Zn3SiGe2P6 (C2)

Zn3SiGe2P6 was derived from ZnGeP2 (P-4m2) by replacing 33.3% of the Ge by Si in an ordered pattern.

Method
HSE06: hybrid DFT (our DFT code), gave the structure
r2SCAN: meta-GGA DFT (our DFT code), relaxed for itself
MACE-MPA-0: machine-learned potential, relaxed for itself
r2SCAN-L: meta-GGA DFT (VASP), at the HSE06 geometry

Computing times, on virtual CPUs of a shared Intel Xeon server
Method | k-points | One run
HSE06 (our DFT code) | 3×3×2 | 2.6 min on 1 CPU
r2SCAN (our DFT code) | 5×5×4 | 3.1 min on 1 CPU
r2SCAN-L (VASP) | 5×5×4 | not given
GLLB-SC (GPAW) | 5×5×4 | not given
MN12-SX (VASP) | 3×3×2 | not given
MACE-MPA-0 | n/a | under 1 s on 1 CPU
One run is the wall time to compute the 12-atom cell from scratch, at fixed geometry with those k-points, plus any analysis of its bands, orbitals and charges, which differs between methods. Semilocal runs correct the energies, forces and stresses of HSE06 (our DFT code) for a coarse k-mesh, and a single run's time leaves them out.

The formation energy's elemental references include orthorhombic P. r2SCAN-L is an orbital-free form of r2SCAN, which takes the density's Laplacian in place of the kinetic energy density. r2SCAN-L typically makes a semiconductor's gap 0.8 eV too narrow. The HSE06 k-mesh is coarse, which can put its gap about 0.05 eV off.

Properties
Band gap (eV): HSE06 gives 1.13, r2SCAN gives 0.65, r2SCAN-L gives 0.55
Formation energy (eV/atom): HSE06 gives −0.280, r2SCAN gives −0.292, MACE-MPA-0 gives −0.235
Volume per atom (Å³): HSE06 gives 19.72, r2SCAN gives 19.52, MACE-MPA-0 gives 20.28
Bulk modulus (GPa): HSE06 gives 87, r2SCAN gives 88, MACE-MPA-0 gives 76
Harmonic-mean electron mass (m_e): HSE06 gives 0.195, r2SCAN gives 0.193, r2SCAN-L gives 0.202
Harmonic-mean hole mass (m_e): HSE06 gives 0.25, r2SCAN gives 0.23, r2SCAN-L gives 0.24

In HSE06 the gap is indirect.

Stability
At 0 K, PBEsol in our DFT code finds no imaginary vibration at the zone centre.

Structure
Monoclinic, C2 (No. 5), with a = 12.257 Å, b = 5.348 Å, c = 7.683 Å, β = 110.0°
P 4c (0.1623, 0.091, 0.080), 4c (0.4991, 0.076, 0.243), 4c (0.1666, 0.082, 0.584)
Zn 4c (0.3332, 0.333, 0.165), 2b (0, 0.334, 1/2)
Si 2a (0, 0.333, 0)
Ge 4c (0.1655, 0.833, 0.331)

Zn has 4 P at 2.35 to 2.36 Å; Si has 4 P at 2.28 Å; Ge has 4 P at 2.35 to 2.36 Å.